Relaxed structures: Ni2B

A uniaxial stress strained Ni2B along [001]. Positive strain is tensile. The atoms and the rest of the lattice relaxed, so that the only stress is the imposed one.

Ni2B (I4/mcm), relaxed in OFR2 (VASP):
{"group": "I4/mcm", "cell": {"a": 4.921, "c": 4.215}, "sites": [["B", "4a", 0, 0, 0.25], ["Ni", "8h", 0.1688, 0.3312, 0.5]]}

Ni2B (I4/mcm), relaxed in HISS (our DFT code):
{"group": "I4/mcm", "cell": {"a": 4.871, "c": 4.238}, "sites": [["B", "4a", 0, 0, 0.25], ["Ni", "8h", 0.171, 0.329, 0.5]]}

Ni2B (I4/mcm), -2.4% uniaxial strain along [001], relaxed in r2SCAN (our DFT code):
{"group": "I4/mcm", "cell": {"a": 4.962, "c": 4.113}, "sites": [["B", "4a", 0, 0, 0.25], ["Ni", "8h", 0.1671, 0.3329, 0.5]]}

Ni2B (I4/mcm), -2.4% uniaxial strain along [001], relaxed in PBEsol (our DFT code):
{"group": "I4/mcm", "cell": {"a": 4.954, "c": 4.108}, "sites": [["B", "4a", 0, 0, 0.25], ["Ni", "8h", 0.167, 0.333, 0.5]]}

Ni2B (I4/mcm), -2.4% uniaxial strain along [001], relaxed in OFR2 (VASP):
{"group": "I4/mcm", "cell": {"a": 4.956, "c": 4.114}, "sites": [["B", "4a", 0, 0, 0.25], ["Ni", "8h", 0.167, 0.333, 0.5]]}

Ni2B (I4/mcm), -2.4% uniaxial strain along [001], relaxed in HSE06 (our DFT code):
{"group": "I4/mcm", "cell": {"a": 4.932, "c": 4.152}, "sites": [["B", "4a", 0, 0, 0.25], ["Ni", "8h", 0.1688, 0.3312, 0.5]]}

Ni2B (I4/mcm), -2.4% uniaxial strain along [001], relaxed in HISS (our DFT code):
{"group": "I4/mcm", "cell": {"a": 4.903, "c": 4.137}, "sites": [["B", "4a", 0, 0, 0.25], ["Ni", "8h", 0.1691, 0.3309, 0.5]]}

Ni2B (I4/mcm), -1.2% uniaxial strain along [001], relaxed in r2SCAN (our DFT code):
{"group": "I4/mcm", "cell": {"a": 4.944, "c": 4.163}, "sites": [["B", "4a", 0, 0, 0.25], ["Ni", "8h", 0.168, 0.332, 0.5]]}

Ni2B (I4/mcm), -1.2% uniaxial strain along [001], relaxed in PBEsol (our DFT code):
{"group": "I4/mcm", "cell": {"a": 4.936, "c": 4.159}, "sites": [["B", "4a", 0, 0, 0.25], ["Ni", "8h", 0.1679, 0.3321, 0.5]]}

Ni2B (I4/mcm), -1.2% uniaxial strain along [001], relaxed in OFR2 (VASP):
{"group": "I4/mcm", "cell": {"a": 4.938, "c": 4.164}, "sites": [["B", "4a", 0, 0, 0.25], ["Ni", "8h", 0.1679, 0.3321, 0.5]]}

Ni2B (I4/mcm), -1.2% uniaxial strain along [001], relaxed in HSE06 (our DFT code):
{"group": "I4/mcm", "cell": {"a": 4.914, "c": 4.203}, "sites": [["B", "4a", 0, 0, 0.25], ["Ni", "8h", 0.1698, 0.3302, 0.5]]}

Ni2B (I4/mcm), -1.2% uniaxial strain along [001], relaxed in HISS (our DFT code):
{"group": "I4/mcm", "cell": {"a": 4.886, "c": 4.188}, "sites": [["B", "4a", 0, 0, 0.25], ["Ni", "8h", 0.17, 0.33, 0.5]]}

Ni2B (I4/mcm), +1.2% uniaxial strain along [001], relaxed in r2SCAN (our DFT code):
{"group": "I4/mcm", "cell": {"a": 4.911, "c": 4.264}, "sites": [["B", "4a", 0, 0, 0.25], ["Ni", "8h", 0.1699, 0.3301, 0.5]]}

Ni2B (I4/mcm), +1.2% uniaxial strain along [001], relaxed in PBEsol (our DFT code):
{"group": "I4/mcm", "cell": {"a": 4.903, "c": 4.26}, "sites": [["B", "4a", 0, 0, 0.25], ["Ni", "8h", 0.1698, 0.3302, 0.5]]}

Ni2B (I4/mcm), +1.2% uniaxial strain along [001], relaxed in OFR2 (VASP):
{"group": "I4/mcm", "cell": {"a": 4.905, "c": 4.266}, "sites": [["B", "4a", 0, 0, 0.25], ["Ni", "8h", 0.1698, 0.3302, 0.5]]}

Ni2B (I4/mcm), +1.2% uniaxial strain along [001], relaxed in HSE06 (our DFT code):
{"group": "I4/mcm", "cell": {"a": 4.883, "c": 4.306}, "sites": [["B", "4a", 0, 0, 0.25], ["Ni", "8h", 0.1717, 0.3283, 0.5]]}

Ni2B (I4/mcm), +1.2% uniaxial strain along [001], relaxed in HISS (our DFT code):
{"group": "I4/mcm", "cell": {"a": 4.855, "c": 4.29}, "sites": [["B", "4a", 0, 0, 0.25], ["Ni", "8h", 0.1719, 0.3281, 0.5]]}

Ni2B (I4/mcm), +2.4% uniaxial strain along [001], relaxed in r2SCAN (our DFT code):
{"group": "I4/mcm", "cell": {"a": 4.896, "c": 4.315}, "sites": [["B", "4a", 0, 0, 0.25], ["Ni", "8h", 0.1709, 0.3291, 0.5]]}

Ni2B (I4/mcm), +2.4% uniaxial strain along [001], relaxed in PBEsol (our DFT code):
{"group": "I4/mcm", "cell": {"a": 4.887, "c": 4.311}, "sites": [["B", "4a", 0, 0, 0.25], ["Ni", "8h", 0.1708, 0.3292, 0.5]]}

Ni2B (I4/mcm), +2.4% uniaxial strain along [001], relaxed in OFR2 (VASP):
{"group": "I4/mcm", "cell": {"a": 4.89, "c": 4.316}, "sites": [["B", "4a", 0, 0, 0.25], ["Ni", "8h", 0.1708, 0.3292, 0.5]]}

Ni2B (I4/mcm), +2.4% uniaxial strain along [001], relaxed in HSE06 (our DFT code):
{"group": "I4/mcm", "cell": {"a": 4.868, "c": 4.357}, "sites": [["B", "4a", 0, 0, 0.25], ["Ni", "8h", 0.1727, 0.3273, 0.5]]}

Ni2B (I4/mcm), +2.4% uniaxial strain along [001], relaxed in HISS (our DFT code):
{"group": "I4/mcm", "cell": {"a": 4.842, "c": 4.34}, "sites": [["B", "4a", 0, 0, 0.25], ["Ni", "8h", 0.1729, 0.3271, 0.5]]}

Ni2B (I4/mcm), +2.4% uniaxial strain along [001], other dimensions held, relaxed in r2SCAN (our DFT code):
{"group": "I4/mcm", "cell": {"a": 4.927, "c": 4.315}, "sites": [["B", "4a", 0, 0, 0.25], ["Ni", "8h", 0.1708, 0.3292, 0.5]]}

Ni2B (I4/mcm), +2.4% uniaxial strain along [001], other dimensions held, relaxed in PBEsol (our DFT code):
{"group": "I4/mcm", "cell": {"a": 4.919, "c": 4.311}, "sites": [["B", "4a", 0, 0, 0.25], ["Ni", "8h", 0.1707, 0.3293, 0.5]]}

Ni2B (I4/mcm), +2.4% uniaxial strain along [001], other dimensions held, relaxed in OFR2 (VASP):
{"group": "I4/mcm", "cell": {"a": 4.921, "c": 4.316}, "sites": [["B", "4a", 0, 0, 0.25], ["Ni", "8h", 0.1707, 0.3293, 0.5]]}

Ni2B (I4/mcm), +2.4% uniaxial strain along [001], other dimensions held, relaxed in HSE06 (our DFT code):
{"group": "I4/mcm", "cell": {"a": 4.898, "c": 4.357}, "sites": [["B", "4a", 0, 0, 0.25], ["Ni", "8h", 0.1728, 0.3272, 0.5]]}

Ni2B (I4/mcm), +2.4% uniaxial strain along [001], other dimensions held, relaxed in HISS (our DFT code):
{"group": "I4/mcm", "cell": {"a": 4.87, "c": 4.34}, "sites": [["B", "4a", 0, 0, 0.25], ["Ni", "8h", 0.1729, 0.3271, 0.5]]}
